Relaxed structures from a DFT study of interstitial Ru in Nb2O5 (C2/c)

They can include metastable forms and reference structures, such as a clean host or a free molecule. Learned potentials proposed many of the starting structures, and made any amorphous part.

A periodic cell (Nb48O120Ru, charge +5, atomic moments summing to 2.8 μB), relaxed in r2SCAN:
169
Lattice="-12.7944 0 -0.0595 -3.5454 7.3394 -10.813 -3.5454 -7.3394 -10.813" pbc="T T T"
O -17.425 -0.353 -20.992
O -7.436 0.462 -20.282
O -10.211 -0.324 -19.637
O -12.871 0.322 -19.136
O -15.619 -0.268 -18.757
O -18.13 0.372 -18.286
O -11.759 -2.054 -18.212
Nb -6.35 -1.188 -17.599
O -8.137 -0.469 -17.575
Nb -16.372 1.305 -17.596
Nb -12.787 1.318 -17.555
O -14.56 2.01 -17.584
Nb -9.917 -1.183 -17.532
O -17.329 -2.093 -16.974
O -17.388 2.828 -16.957
O -10.971 0.357 -16.937
O -7.068 -2.732 -16.446
O -13.488 -0.275 -16.427
O -7.1 2.164 -16.426
O -16.338 0.295 -16.074
O -9.929 -2.178 -16.01
O -9.97 2.73 -16.037
O -12.494 2.091 -15.552
O -12.464 -2.804 -15.524
O -6.051 -0.375 -15.55
Nb -17.02 -1.261 -14.951
Nb -13.613 3.592 -14.962
O -8.824 -4.46 -14.853
Nb -7.042 -3.694 -14.903
O -15.252 -1.995 -14.91
O -8.876 0.431 -14.901
Nb -7.078 1.139 -14.917
Nb -10.637 1.17 -14.893
O -15.345 2.867 -14.942
Nb -17.135 3.658 -14.894
Nb -10.582 -3.738 -14.834
Nb -13.504 -1.167 -14.843
O -11.661 4.536 -14.309
O -5.27 -2.789 -14.211
O -11.681 -0.36 -14.228
O -5.334 2.095 -14.197
O -14.183 -4.6 -13.764
O -7.809 -2.144 -13.751
O -7.867 2.725 -13.775
O -14.189 5.156 -13.78
O -14.23 0.314 -13.724
O -17.043 -5.143 -13.38
O -17.05 -0.277 -13.386
O -10.632 -2.734 -13.317
O -10.647 2.142 -13.338
O -17.094 4.611 -13.342
O -13.202 2.811 -12.885
O -6.83 5.268 -12.857
O -6.757 -4.482 -12.836
O -13.166 -2.067 -12.849
O -6.8 0.38 -12.84
Nb -11.526 3.795 -12.533
Nb -7.685 3.679 -12.275
Nb -11.364 -6.059 -12.197
Nb -7.783 -6.007 -12.226
O -9.589 -5.331 -12.21
Nb -14.177 -3.627 -12.226
Nb -4.953 -3.552 -12.189
O -15.964 -2.87 -12.22
Nb -11.359 -1.184 -12.182
Nb -7.826 -1.184 -12.212
O -9.594 -0.435 -12.198
Nb -4.986 1.203 -12.187
O -16.004 1.997 -12.19
Nb -14.204 6.165 -12.25
Nb -4.984 6.213 -12.177
Nb -14.252 1.235 -12.126
O -9.627 4.256 -11.99
O -12.37 5.256 -11.59
O -12.39 -4.533 -11.537
O -6.003 -2.04 -11.499
O -12.366 0.403 -11.524
O -6.066 2.811 -11.511
O -14.918 -5.163 -11.062
O -14.889 4.616 -11.074
O -8.501 7.099 -11.066
O -8.517 -2.714 -11.038
O -14.908 -0.294 -11.035
O -8.578 2.164 -10.869
O -11.311 -7.071 -10.663
O -11.355 2.833 -10.653
O -4.939 -4.549 -10.63
O -11.369 -2.139 -10.627
O -5.01 0.292 -10.618
O -5.148 5.187 -10.634
O -13.887 -2.814 -10.156
O -13.845 2.084 -10.167
O -7.486 -5.243 -10.147
O -7.542 -0.342 -10.103
O -7.784 4.501 -10.066
Nb -9.734 3.538 -9.979
Nb -14.919 -6.094 -9.503
Nb -5.616 -6.035 -9.508
O -10.294 -4.434 -9.494
Nb -12.071 -3.7 -9.484
Nb -8.515 -3.702 -9.505
Nb -14.919 -1.314 -9.488
O -10.203 0.519 -9.479
Nb -12.076 1.075 -9.506
O -3.91 2.948 -9.458
Nb -14.874 3.65 -9.531
Nb -5.665 3.648 -9.484
O -10.259 5.344 -9.484
Nb -12.177 6.189 -9.507
O -3.905 -2.009 -9.449
Nb -5.679 -1.278 -9.445
Nb -8.384 6.365 -9.428
Ru -8.394 1.071 -9.256
O -13.072 4.554 -8.883
O -13.103 -5.254 -8.843
O -6.719 -2.798 -8.813
O -13.079 -0.395 -8.832
O -6.71 2.048 -8.819
O -2.85 -4.588 -8.306
O -9.239 -2.153 -8.342
O -2.803 0.292 -8.32
O -9.236 2.743 -8.312
O -2.805 5.179 -8.331
O -12.045 2.187 -8.043
O -5.67 -5.147 -7.927
O -12.085 -2.744 -7.93
O -5.689 -0.259 -7.929
O -5.733 4.616 -7.944
O -14.609 -2.074 -7.468
O -8.197 0.37 -7.457
O -14.559 2.817 -7.496
O -8.21 -4.529 -7.439
O -10.957 4.412 -6.852
Nb -6.414 -3.617 -6.754
O -4.632 -2.881 -6.756
Nb -12.794 -1.211 -6.766
Nb -9.27 -1.226 -6.782
O -11.023 -0.442 -6.807
Nb -6.315 1.337 -6.793
Nb -2.768 1.256 -6.779
O -4.567 2.039 -6.777
Nb -12.788 3.686 -6.824
Nb -2.859 -3.616 -6.75
Nb -9.182 3.854 -6.536
O -7.436 -2.063 -6.133
O -13.821 0.355 -6.146
O -7.394 2.819 -6.112
O -9.999 -2.749 -5.679
O -9.934 2.159 -5.655
O -3.567 -0.261 -5.639
O -12.763 2.713 -5.29
O -12.784 -2.16 -5.217
O -6.343 0.332 -5.24
O -8.918 -0.356 -4.776
O -2.534 -2.785 -4.718
O -2.489 2.094 -4.724
Nb -7.069 -1.142 -4.157
O -5.335 -1.98 -4.055
Nb -3.563 -1.21 -4.091
O -11.719 0.459 -4.085
Nb -13.501 1.201 -4.089
Nb -9.943 1.19 -4.108
O -1.742 -0.362 -3.373
O -8.121 2.084 -3.428
O -4.248 0.324 -2.937
O -7.116 -0.287 -2.553
O -9.629 0.356 -2.05
O -12.449 -0.46 -1.384
O -2.446 0.407 -0.724

A periodic cell (Nb20O50Ru, charge +5, atomic moments summing to 2.8 μB), relaxed in r2SCAN:
71
Lattice="6.3972 -7.3394 0.0298 -7.8231 -2.4465 5.3619 -4.9713 -7.3394 -5.4214" pbc="T T T"
O -5.362 -6.853 -4.053
Nb -3.599 -6.163 -4.073
Nb -0.736 -13.422 -3.906
Ru -3.382 -11.042 -3.734
O -1.718 -15.029 -3.34
O -1.709 -10.165 -3.347
O -4.229 -9.531 -2.87
O 2.218 -11.956 -2.827
O -7.011 -10.053 -2.466
O -0.603 -7.667 -2.476
O -0.689 -12.486 -2.354
O -3.221 -11.838 -1.981
O 3.245 -9.399 -1.977
O -3.27 -7 -1.995
Nb -4.335 -13.438 -1.368
O -6.066 -12.669 -1.43
Nb -7.747 -8.508 -1.382
Nb -1.565 -6.351 -1.408
O 0.312 -5.339 -1.368
Nb 2.203 -10.954 -1.305
O 0.458 -10.21 -1.27
Nb -4.292 -8.628 -1.266
O -6.006 -7.744 -1.311
Nb 2.161 -6.101 -1.317
Nb -1.327 -10.932 -1.217
Nb -0.173 -3.53 -0.786
O -2.425 -14.291 -0.7
O -8.858 -11.875 -0.683
O -2.423 -9.402 -0.662
O -2.13 -4.494 -0.709
O 3.943 -6.855 -0.571
O -4.979 -14.968 -0.233
O -4.988 -10.105 -0.171
O 1.452 -7.591 -0.163
O -4.778 -5.154 -0.159
O 1.461 -2.828 -0.104
O -1.343 -2.17 0.062
O -7.832 -9.498 0.168
O -7.822 -14.348 0.278
O -1.387 -11.906 0.304
O -1.392 -7.032 0.269
O -3.933 -12.613 0.671
O -10.36 -10.167 0.688
O -3.931 -7.719 0.722
O -3.819 -2.803 0.721
O 2.425 -5.19 0.823
Nb -8.556 -6.291 1.136
O -0.248 -4.299 1.226
O -6.753 -11.818 1.319
Nb -8.515 -11.046 1.275
O -6.757 -6.868 1.339
Nb -4.981 -11.132 1.364
O -0.318 -9.326 1.381
Nb -2.086 -8.558 1.373
Nb 1.454 -8.577 1.376
Nb -4.946 -6.165 1.359
Nb -2.196 -3.73 1.474
O -3.119 -10.176 2.009
O -9.525 -7.727 1.963
O -3.13 -5.27 2.066
O -5.632 -9.52 2.531
O 0.721 -7.053 2.509
O -5.656 -4.657 2.585
O -8.456 -5.226 2.892
O -2.146 -7.688 2.979
O -4.661 -6.983 3.417
O -4.614 -2.065 3.361
Nb -2.924 -10.668 3.939
Nb -5.569 -3.552 4.046
O -1.06 -10.327 4.093
Nb -2.864 -6.135 4.116

A periodic cell (Nb48O120Ru, charge +5, atomic moments summing to 2.8 μB), relaxed in r2SCAN:
169
Lattice="-12.7944 0 -0.0595 -3.5454 7.3394 -10.813 -3.5454 -7.3394 -10.813" pbc="T T T"
O -17.441 -0.34 -20.976
O -7.451 0.461 -20.279
O -10.232 -0.381 -19.652
O -12.749 0.262 -19.098
O -15.653 -0.274 -18.744
O -11.713 -2.08 -18.269
O -18.172 0.392 -18.305
Nb -10.043 -0.92 -17.748
Nb -6.305 -1.103 -17.552
O -8.183 -0.536 -17.55
Nb -16.353 1.315 -17.629
Nb -12.826 1.314 -17.604
O -14.588 2.049 -17.617
O -17.387 -2.088 -16.954
O -17.386 2.814 -16.97
O -10.97 0.441 -16.89
O -7.093 -2.856 -16.384
O -13.467 -0.27 -16.439
O -7.103 2.14 -16.439
O -9.874 -2.209 -16.219
O -16.365 0.29 -16.087
O -9.957 2.75 -16.006
O -12.367 -2.804 -15.558
O -6.095 -0.41 -15.529
O -12.491 2.075 -15.534
O -8.786 -4.303 -15.054
Nb -17.007 -1.247 -14.984
O -15.243 -1.99 -14.935
Nb -13.462 -1.215 -14.887
O -8.899 0.455 -14.875
Nb -7.118 1.178 -14.89
O -15.311 2.879 -14.897
Nb -17.1 3.631 -14.9
Nb -13.538 3.582 -14.852
Nb -10.732 -3.688 -14.788
Nb -10.663 1.235 -14.819
Ru -6.947 -3.713 -14.589
O -5.257 -2.847 -14.204
O -11.665 -0.355 -14.221
O -5.308 2.065 -14.221
O -11.716 4.495 -14.215
O -14.16 -4.593 -13.794
O -7.778 -2.185 -13.743
O -14.201 0.275 -13.738
O -7.835 2.731 -13.747
O -14.229 5.17 -13.737
O -17.035 -0.324 -13.394
O -17.085 4.607 -13.365
O -17.056 -5.172 -13.33
O -10.594 -2.714 -13.299
O -10.661 2.17 -13.27
O -13.125 -2.084 -12.871
O -6.791 0.353 -12.85
O -6.793 -4.502 -12.845
O -13.205 2.809 -12.84
O -6.804 5.261 -12.83
Nb -11.361 -6.115 -12.168
Nb -7.843 -6.14 -12.151
O -9.591 -5.339 -12.22
Nb -14.135 -3.646 -12.243
O -15.93 -2.863 -12.222
Nb -7.826 -1.176 -12.185
O -9.584 -0.438 -12.196
Nb -4.969 1.179 -12.225
Nb -14.239 1.265 -12.185
O -16.012 1.991 -12.226
Nb -7.88 3.74 -12.231
O -9.637 4.472 -12.2
Nb -14.219 6.17 -12.213
Nb -4.874 -3.59 -12.149
Nb -11.39 -1.134 -12.15
Nb -11.425 3.723 -12.142
Nb -4.987 6.158 -12.15
O -12.391 -4.542 -11.542
O -5.982 -2.089 -11.533
O -12.41 0.385 -11.515
O -6.006 2.804 -11.546
O -12.434 5.274 -11.521
O -14.934 -5.166 -11.106
O -14.92 -0.287 -11.052
O -8.541 2.178 -11.058
O -8.513 -2.731 -11.046
O -14.946 4.639 -11.022
O -8.555 7.053 -11.013
O -11.357 -7.058 -10.617
O -4.932 -4.567 -10.596
O -11.366 -2.159 -10.643
O -4.986 0.273 -10.649
O -11.403 2.756 -10.601
O -4.996 5.186 -10.605
O -7.485 -5.251 -10.154
O -13.876 -2.82 -10.175
O -7.502 -0.37 -10.164
O -13.923 2.094 -10.152
O -7.522 4.523 -10.149
Nb -5.727 3.487 -9.705
Nb -14.925 -6.114 -9.557
Nb -5.654 -6.088 -9.517
O -10.296 -4.459 -9.497
Nb -12.069 -3.72 -9.505
Nb -8.517 -3.714 -9.51
O -3.903 -2.013 -9.496
Nb -14.89 -1.299 -9.533
Nb -5.678 -1.332 -9.532
O -10.329 0.465 -9.514
Nb -12.112 1.187 -9.477
Nb -8.547 1.178 -9.543
Nb -14.916 3.654 -9.498
O -10.339 5.338 -9.486
Nb -8.577 6.028 -9.482
Nb -12.137 6.096 -9.472
O -3.947 2.917 -9.439
O -6.703 2.043 -8.868
O -13.116 -5.256 -8.846
O -6.716 -2.818 -8.829
O -13.132 -0.364 -8.839
O -13.143 4.534 -8.819
O -2.843 -4.596 -8.324
O -9.257 -2.187 -8.336
O -2.849 0.274 -8.31
O -9.182 2.708 -8.31
O -2.867 5.134 -8.201
O -12.077 -2.739 -7.955
O -5.71 -5.212 -7.916
O -5.601 -0.347 -7.947
O -12.098 2.154 -7.919
O -5.63 4.544 -7.93
O -14.618 -2.081 -7.472
O -8.217 -4.531 -7.437
O -8.26 0.313 -7.445
O -14.63 2.788 -7.434
Nb -6.418 -3.64 -6.752
Nb -2.858 -3.634 -6.771
O -4.637 -2.911 -6.775
Nb -12.801 -1.238 -6.809
O -11.036 -0.455 -6.788
Nb -6.538 0.946 -6.839
Nb -2.738 1.159 -6.751
O -4.655 1.954 -6.794
Nb -12.808 3.673 -6.793
Nb -9.23 3.707 -6.788
O -10.989 4.401 -6.802
Nb -9.315 -1.311 -6.746
Nb -5.167 3.749 -6.275
O -7.1 2.814 -6.18
O -7.442 -2.098 -6.116
O -13.84 0.362 -6.127
O -9.992 -2.781 -5.621
O -3.599 -0.26 -5.585
O -9.755 2.165 -5.624
O -12.804 -2.176 -5.256
O -6.413 0.229 -5.196
O -12.819 2.733 -5.241
O -2.541 -2.809 -4.722
O -8.931 -0.401 -4.725
O -2.557 2.132 -4.629
Nb -3.567 -1.28 -4.059
O -11.728 0.489 -4.128
Nb -9.94 1.138 -4.091
Nb -13.536 1.189 -4.059
O -5.34 -2.009 -4.049
Nb -7.147 -1.328 -4.026
O -1.752 -0.357 -3.394
O -8.086 2.08 -3.404
O -4.276 0.285 -2.902
O -7.131 -0.315 -2.507
O -9.637 0.381 -2.07
O -12.458 -0.446 -1.409
O -2.458 0.381 -0.699

A periodic cell (Nb20O50Ru, charge +3, atomic moments summing to 1 μB), relaxed in r2SCAN:
71
Lattice="6.3972 -7.3394 0.0298 -7.8231 -2.4465 5.3619 -4.9713 -7.3394 -5.4214" pbc="T T T"
Nb -3.529 -11.022 -4.11
Nb -0.742 -13.52 -4.015
O -5.324 -6.864 -4.042
Nb -3.512 -6.3 -3.969
O -1.744 -15.052 -3.388
O -1.734 -10.137 -3.392
O 2.082 -11.828 -3.001
O -4.243 -9.479 -2.936
O -0.724 -12.501 -2.496
O -7.1 -10.093 -2.537
O -0.737 -7.6 -2.5
O -3.22 -11.849 -2.066
O 3.151 -9.412 -1.968
O -3.259 -6.934 -2.03
Nb -4.065 -13.441 -1.472
Nb -7.791 -8.583 -1.393
Nb -4.243 -8.549 -1.373
O -6.035 -7.821 -1.371
O -5.993 -12.717 -1.314
Nb -1.399 -10.958 -1.337
Nb 2.167 -10.938 -1.28
O 0.382 -10.235 -1.311
Nb 2.156 -6.07 -1.306
Nb -1.387 -6.044 -1.333
O 0.377 -5.316 -1.314
O -8.837 -11.855 -0.774
O -2.454 -14.34 -0.719
O -2.447 -9.411 -0.717
O 3.971 -6.944 -0.655
O -2.452 -4.523 -0.71
O -4.972 -5.214 -0.287
O -5.034 -14.966 -0.168
O -4.978 -10.096 -0.242
O 1.444 -7.625 -0.189
O 1.448 -2.725 -0.232
O -7.789 -14.317 0.239
O -1.534 -11.962 0.188
O -7.817 -9.523 0.172
O -1.418 -7.041 0.192
O -1.419 -2.164 0.203
Ru -5.981 -13.39 0.582
O -10.365 -10.181 0.614
O -3.943 -2.836 0.648
O -4.042 -12.638 0.704
O -3.94 -7.713 0.676
O 2.487 -5.235 0.701
Nb -8.609 -11.008 1.329
O -0.352 -9.349 1.336
Nb -2.112 -8.57 1.346
Nb 1.431 -8.636 1.333
O -6.757 -6.903 1.315
Nb -8.518 -6.174 1.348
Nb -4.97 -6.17 1.27
Nb -2.098 -3.724 1.333
O -6.791 -11.774 1.374
Nb -4.92 -10.912 1.373
O -0.332 -4.447 1.373
O -3.161 -10.134 2
O -9.589 -7.705 1.968
O -3.159 -5.267 1.98
O 0.697 -7.054 2.442
O -5.697 -4.616 2.402
O -5.728 -9.467 2.483
O -2.105 -7.609 2.894
O -8.543 -5.169 2.863
O -4.645 -6.971 3.373
O -4.661 -2.085 3.351
Nb -5.69 -3.643 3.931
O -1.063 -10.237 4.042
Nb -2.922 -6.052 3.963
Nb -2.839 -10.962 4.062

A periodic cell (Nb20O50Ru, charge +6, net moment 2 μB), relaxed in HSE06:
71
Lattice="6.3972 -7.3394 0.0298 -7.8231 -2.4465 5.3619 -4.9713 -7.3394 -5.4214" pbc="T T T"
Nb -3.481 -10.972 -4.109
O -5.31 -6.775 -4.101
Nb -0.804 -13.556 -4.002
Nb -3.504 -6.445 -3.834
O -1.754 -15.031 -3.35
O -1.711 -10.109 -3.408
O 2.023 -11.83 -2.995
O -4.199 -9.459 -2.904
O -0.768 -12.502 -2.57
O -7.147 -10.061 -2.623
O -0.775 -7.58 -2.605
O -3.239 -11.866 -2.104
O 3.134 -9.418 -1.966
O -3.297 -6.961 -2.007
Nb -4.081 -13.405 -1.494
Nb -7.828 -8.598 -1.406
O -6.068 -7.924 -1.37
Nb -1.401 -5.992 -1.377
Nb -1.444 -10.964 -1.35
O 0.369 -10.33 -1.326
Nb -4.287 -8.625 -1.333
O 0.38 -5.393 -1.312
O -6.071 -12.902 -1.197
Nb 2.159 -10.852 -1.204
Nb 2.136 -6.104 -1.237
O -8.808 -11.932 -0.762
O -2.572 -14.371 -0.721
O -2.462 -9.443 -0.718
O 4.002 -6.947 -0.676
O -2.449 -4.518 -0.723
O -4.978 -5.194 -0.263
O -4.972 -10.09 -0.189
O 1.477 -2.722 -0.203
O 1.494 -7.588 -0.103
O -5.06 -14.887 -0.009
O -1.658 -11.991 0.101
O -7.85 -9.582 0.091
O -1.456 -7.023 0.107
O -1.419 -2.118 0.139
O -7.677 -14.235 0.254
O -10.352 -10.187 0.605
O -3.972 -2.795 0.612
Ru -6.094 -13.556 0.655
O -4.258 -12.627 0.724
O -3.975 -7.674 0.661
O 2.547 -5.199 0.663
Nb -5.085 -6.182 1.198
O -6.681 -11.86 1.334
Nb -8.549 -11.026 1.306
O -0.367 -9.256 1.288
Nb -2.106 -8.465 1.262
O -6.855 -6.827 1.252
Nb -8.617 -6.163 1.313
Nb -2.02 -3.601 1.25
Nb 1.389 -8.627 1.376
O -0.306 -4.328 1.366
Nb -4.843 -10.781 1.454
O -3.101 -5.224 1.935
O -3.153 -10.095 1.987
O -9.651 -7.694 1.996
O -5.76 -9.493 2.547
O 0.69 -7.054 2.491
O -5.615 -4.676 2.459
O -2.131 -7.627 2.836
O -8.626 -5.138 2.758
O -4.678 -2.125 3.315
O -4.638 -7.008 3.356
Nb -3.045 -5.976 3.641
Nb -5.668 -3.674 3.935
Nb -2.812 -10.915 4.021
O -1.036 -10.326 3.997

A periodic cell (Nb20O50Ru, charge +5, net moment 3 μB), relaxed in HSE06:
71
Lattice="6.3972 -7.3394 0.0298 -7.8231 -2.4465 5.3619 -4.9713 -7.3394 -5.4214" pbc="T T T"
Nb -3.495 -10.989 -4.093
O -5.307 -6.794 -4.066
Nb -0.767 -13.525 -4.018
Nb -3.498 -6.407 -3.902
O -1.738 -15.017 -3.366
O -1.715 -10.118 -3.393
O 2.06 -11.835 -2.974
O -4.2 -9.48 -2.887
O -0.756 -12.496 -2.565
O -7.139 -10.071 -2.613
O -0.771 -7.587 -2.602
O -3.239 -11.894 -2.082
O 3.135 -9.425 -1.952
O -3.28 -6.961 -2.027
Nb -4.073 -13.448 -1.471
Nb -7.813 -8.6 -1.404
O -6.048 -7.925 -1.362
Nb -1.41 -6.022 -1.376
Nb -1.441 -10.977 -1.344
O 0.373 -10.348 -1.312
Nb -4.258 -8.587 -1.346
O 0.374 -5.408 -1.304
O -6.043 -12.892 -1.175
Nb 2.167 -10.881 -1.221
Nb 2.129 -6.113 -1.223
O -8.82 -11.921 -0.76
O -2.528 -14.373 -0.713
O -2.453 -9.449 -0.717
O 3.991 -6.973 -0.667
O -2.454 -4.54 -0.711
O -4.958 -10.073 -0.177
O -4.954 -5.198 -0.235
O 1.477 -2.728 -0.182
O 1.487 -7.611 -0.105
O -5.031 -14.939 -0.034
O -1.642 -11.996 0.116
O -7.851 -9.572 0.093
O -1.45 -7.047 0.108
O -1.429 -2.163 0.15
O -7.687 -14.261 0.209
O -10.352 -10.191 0.607
O -3.959 -2.814 0.631
Ru -6.028 -13.512 0.677
O -4.23 -12.626 0.744
O -3.957 -7.678 0.669
O 2.53 -5.206 0.673
Nb -5.024 -6.173 1.239
O -6.71 -11.809 1.345
Nb -8.551 -11.042 1.31
O -0.345 -9.266 1.308
Nb -2.092 -8.501 1.28
O -6.808 -6.817 1.285
Nb -8.576 -6.178 1.328
Nb -2.055 -3.669 1.293
Nb -4.858 -10.774 1.449
Nb 1.424 -8.64 1.381
O -0.314 -4.349 1.381
O -3.154 -10.103 1.996
O -9.617 -7.696 1.995
O -3.103 -5.251 2.004
O 0.7 -7.069 2.498
O -5.621 -4.667 2.478
O -5.754 -9.481 2.554
O -2.124 -7.624 2.825
O -8.615 -5.15 2.773
O -4.668 -2.122 3.327
O -4.638 -7.02 3.388
Nb -3.033 -6.048 3.779
O -1.044 -10.341 4.023
Nb -5.671 -3.665 3.951
Nb -2.822 -10.95 4.051

A periodic cell (Nb20O50Ru, charge +4, net moment 2 μB), relaxed in HSE06:
71
Lattice="6.3972 -7.3394 0.0298 -7.8231 -2.4465 5.3619 -4.9713 -7.3394 -5.4214" pbc="T T T"
Nb -3.523 -11.005 -4.088
O -5.31 -6.797 -4.059
Nb -0.765 -13.516 -4.019
Nb -3.513 -6.359 -3.909
O -1.739 -15.027 -3.372
O -1.711 -10.115 -3.396
O 2.074 -11.856 -2.94
O -4.202 -9.496 -2.869
O -0.755 -12.5 -2.561
O -7.147 -10.088 -2.601
O -0.762 -7.592 -2.589
O -3.23 -11.889 -2.088
O 3.139 -9.43 -1.952
O -3.276 -6.962 -2.038
Nb -4.058 -13.445 -1.466
Nb -7.819 -8.607 -1.411
O -6.051 -7.926 -1.375
Nb -1.396 -6.028 -1.376
O -6.032 -12.86 -1.267
Nb -1.431 -10.963 -1.345
Nb 2.169 -10.936 -1.284
O 0.369 -10.347 -1.302
Nb -4.257 -8.571 -1.346
Nb 2.161 -6.082 -1.255
O 0.382 -5.411 -1.31
O -8.824 -11.915 -0.764
O -2.511 -14.372 -0.706
O -2.45 -9.443 -0.722
O 3.972 -6.988 -0.665
O -2.45 -4.547 -0.718
O -4.955 -10.06 -0.167
O -4.936 -5.191 -0.21
O 1.482 -2.721 -0.164
O -5.056 -14.924 -0.062
O 1.48 -7.61 -0.111
O -1.626 -11.99 0.112
O -7.852 -9.565 0.095
O -1.448 -7.045 0.106
O -7.766 -14.347 0.167
O -1.436 -2.177 0.161
Ru -6.04 -13.469 0.623
O -10.354 -10.167 0.627
O -3.946 -2.814 0.639
O -4.19 -12.615 0.732
O -3.952 -7.679 0.663
O 2.5 -5.217 0.687
O -6.72 -11.791 1.324
Nb -8.567 -11.036 1.313
O -0.348 -9.254 1.315
Nb 1.445 -8.642 1.347
Nb -2.091 -8.508 1.288
O -6.787 -6.798 1.307
Nb -8.558 -6.174 1.329
Nb -4.985 -6.16 1.274
Nb -2.115 -3.71 1.314
Nb -4.844 -10.798 1.442
O -0.339 -4.348 1.364
O -3.151 -10.101 1.99
O -9.598 -7.695 1.985
O -3.144 -5.257 2.004
O 0.725 -7.069 2.508
O -5.649 -4.648 2.489
O -5.743 -9.497 2.557
O -2.132 -7.604 2.814
O -8.611 -5.152 2.779
O -4.672 -2.122 3.345
O -4.64 -7.02 3.379
Nb -2.969 -6.061 3.895
O -1.062 -10.341 4.037
Nb -5.686 -3.651 3.959
Nb -2.843 -10.978 4.072

A periodic cell (Nb20O50Ru, charge +3, net moment 1 μB), relaxed in HSE06:
71
Lattice="6.3972 -7.3394 0.0298 -7.8231 -2.4465 5.3619 -4.9713 -7.3394 -5.4214" pbc="T T T"
Nb -3.421 -10.974 -4.069
O -5.345 -6.792 -4.071
Nb -3.556 -6.137 -4.078
Nb -0.744 -13.531 -4.036
O -1.779 -15.017 -3.378
O -1.731 -10.116 -3.384
O 2.166 -11.972 -2.828
O -4.236 -9.537 -2.836
O -0.765 -12.507 -2.559
O -7.16 -10.056 -2.586
O -0.748 -7.617 -2.529
O -3.25 -11.893 -1.982
O 3.174 -9.448 -1.998
O -3.226 -7.012 -2.001
O -6.077 -12.803 -1.468
Nb -1.386 -11.008 -1.366
Nb 2.167 -10.987 -1.352
Nb -7.856 -8.523 -1.384
Nb -4.274 -8.528 -1.369
O -6.062 -7.894 -1.392
Nb -1.479 -6.052 -1.417
O 0.331 -5.455 -1.367
Nb -4.181 -13.382 -1.293
O 0.375 -10.337 -1.334
Nb 2.104 -6.125 -1.305
O -2.479 -14.325 -0.723
O -8.86 -11.893 -0.694
O -2.404 -9.41 -0.68
O -2.422 -4.532 -0.721
O 3.96 -7.002 -0.65
O -4.964 -14.938 -0.166
O -4.915 -5.166 -0.156
O -4.915 -10.048 -0.123
O 1.455 -7.614 -0.122
O 1.463 -2.702 -0.144
O -1.464 -11.948 0.14
O -7.871 -9.492 0.112
O -7.852 -14.4 0.159
O -1.404 -2.146 0.158
O -1.397 -6.916 0.255
O -10.356 -10.114 0.629
O -3.972 -12.578 0.659
O -3.93 -7.688 0.67
O 2.452 -5.218 0.694
O -3.941 -2.778 0.674
Nb -2.214 -8.752 1.225
O -6.785 -11.682 1.278
Nb -5.02 -11.054 1.345
Nb -8.573 -10.982 1.31
O -0.378 -9.229 1.322
O -6.76 -6.784 1.299
Nb -4.982 -6.171 1.304
Nb -8.559 -6.131 1.325
O -0.309 -4.366 1.349
Nb -2.166 -3.584 1.301
Nb 1.424 -8.614 1.365
O -3.154 -10.135 2.021
O -9.561 -7.674 1.986
Ru -1.132 -6.036 2.044
O -3.046 -5.271 1.956
O 0.669 -6.988 2.488
O -5.546 -4.636 2.544
O -5.653 -9.536 2.561
O -2.099 -7.596 2.752
O -8.56 -5.156 2.797
O -4.652 -7.017 3.384
O -4.689 -2.072 3.354
Nb -2.879 -10.963 4.041
O -1.074 -10.341 4
Nb -5.688 -3.604 4.006
Nb -3.054 -6.123 4.114

A periodic cell (Nb20O50Ru, charge +2), relaxed in HSE06:
71
Lattice="6.3972 -7.3394 0.0298 -7.8231 -2.4465 5.3619 -4.9713 -7.3394 -5.4214" pbc="T T T"
Nb -0.756 -13.533 -4.114
O -5.364 -6.783 -4.094
Nb -3.556 -6.153 -4.053
Nb -3.567 -11.05 -4.048
O -1.739 -15.02 -3.407
O -1.745 -10.137 -3.347
O 2.149 -11.968 -2.812
O -4.244 -9.543 -2.821
O -7.141 -10.063 -2.594
O -0.773 -7.602 -2.557
O -0.724 -12.589 -2.482
O -3.237 -11.904 -1.993
O 3.133 -9.444 -1.98
O -3.256 -7.014 -2.018
Nb -4.299 -13.401 -1.372
O -6.082 -12.773 -1.366
Nb -1.446 -10.957 -1.395
Nb -7.855 -8.595 -1.413
O -5.998 -7.858 -1.369
Nb 2.163 -10.965 -1.337
O 0.326 -10.356 -1.341
Nb -4.181 -8.572 -1.342
Nb -1.479 -6.111 -1.325
Nb 2.093 -6.07 -1.291
O 0.316 -5.44 -1.332
O -2.391 -14.268 -0.717
O -8.874 -11.886 -0.714
O -2.447 -9.454 -0.671
O -2.513 -4.574 -0.673
O 3.931 -6.981 -0.625
Ru -6.875 -6.147 -0.646
O -5.048 -5.233 -0.229
O -4.875 -14.934 -0.135
O -4.957 -10.045 -0.127
O 1.432 -7.608 -0.106
O 1.446 -2.715 -0.094
O -7.895 -14.387 0.136
O -7.878 -9.493 0.107
O -1.513 -2.173 0.15
O -1.448 -11.909 0.232
O -1.5 -7.083 0.158
O -3.976 -12.56 0.728
O -10.371 -10.121 0.667
O -3.985 -7.674 0.728
O 2.426 -5.233 0.724
O -4.002 -2.809 0.682
O -6.79 -11.654 1.331
Nb -8.594 -11.036 1.323
O -6.825 -6.809 1.302
O -0.391 -4.343 1.348
Nb -2.189 -3.718 1.334
Nb -5.016 -10.988 1.381
O -0.377 -9.228 1.39
Nb -2.17 -8.606 1.397
Nb 1.414 -8.608 1.372
Nb -4.973 -6.185 1.394
Nb -8.735 -6.108 1.404
O -3.176 -10.125 2.041
O -9.602 -7.678 2.02
O -3.219 -5.235 1.993
O -5.682 -9.507 2.579
O 0.729 -7.071 2.594
O -5.699 -4.641 2.556
O -2.201 -7.602 2.865
O -8.591 -5.185 2.898
O -4.711 -6.996 3.377
O -4.675 -2.11 3.384
Nb -5.689 -3.646 4.037
Nb -2.882 -10.961 4.07
O -1.089 -10.342 4.083
Nb -2.907 -6.079 4.058
